Relaxed structures: Ti3Cu3O

In Ti3Cu3O, one Cu atom in 12 (6-fold site) was replaced by Ga or Sb. All runs used one cell of 28 atoms, in which the atoms and the lattice relaxed.

Ti3Cu3O (Fd-3m), relaxed in r2SCAN (VASP):
{"group": "Fd-3m", "origin": 2, "cell": {"a": 11.173}, "sites": [["Cu", "16c", 0, 0, 0], ["Cu", "32e", 0.0409, 0.0409, 0.2091], ["O", "16d", 0, 0, 0.5], ["Ti", "48f", 0.0619, 0.375, 0.875]]}

Ga substituting for Cu (6-fold site) in Ti3Cu3O (Fd-3m), 1 in 12, relaxed in r2SCAN (VASP):
{"group": "R-3m", "cell": {"a": 7.923, "c": 19.36}, "sites": [["Cu", "6c", 0, 0, 0.291], ["Cu", "9e", 0, 0.5, 0], ["Cu", "18h", 0.1079, 0.5539, 0.2645], ["Ga", "3b", 0, 0, 0.5], ["O", "3a", 0, 0, 0], ["O", "9d", 0, 0.5, 0.5], ["Ti", "18h", 0.0836, 0.5418, 0.6044], ["Ti", "18h", 0.0857, 0.5429, 0.854]]}

Ga substituting for Cu (6-fold site) in Ti3Cu3O (Fd-3m), 1 in 12, relaxed in PBEsol (VASP):
{"group": "R-3m", "cell": {"a": 7.872, "c": 19.226}, "sites": [["Cu", "6c", 0, 0, 0.2908], ["Cu", "9e", 0, 0.5, 0], ["Cu", "18h", 0.107, 0.5535, 0.2644], ["Ga", "3b", 0, 0, 0.5], ["O", "3a", 0, 0, 0], ["O", "9d", 0, 0.5, 0.5], ["Ti", "18h", 0.085, 0.5425, 0.604], ["Ti", "18h", 0.0869, 0.5435, 0.8538]]}

Sb substituting for Cu (6-fold site) in Ti3Cu3O (Fd-3m), 1 in 12, relaxed in r2SCAN (VASP):
{"group": "R-3m", "cell": {"a": 7.987, "c": 19.454}, "sites": [["Cu", "6c", 0, 0, 0.2917], ["Cu", "9e", 0, 0.5, 0], ["Cu", "18h", 0.0999, 0.5499, 0.268], ["O", "3a", 0, 0, 0], ["O", "9d", 0, 0.5, 0.5], ["Sb", "3b", 0, 0, 0.5], ["Ti", "18h", 0.085, 0.5425, 0.6045], ["Ti", "18h", 0.092, 0.546, 0.8537]]}

Sb substituting for Cu (6-fold site) in Ti3Cu3O (Fd-3m), 1 in 12, relaxed in PBEsol (VASP):
{"group": "R-3m", "cell": {"a": 7.935, "c": 19.31}, "sites": [["Cu", "6c", 0, 0, 0.2912], ["Cu", "9e", 0, 0.5, 0], ["Cu", "18h", 0.0992, 0.5496, 0.2681], ["O", "3a", 0, 0, 0], ["O", "9d", 0, 0.5, 0.5], ["Sb", "3b", 0, 0, 0.5], ["Ti", "18h", 0.0862, 0.5431, 0.6042], ["Ti", "18h", 0.0919, 0.5459, 0.8535]]}
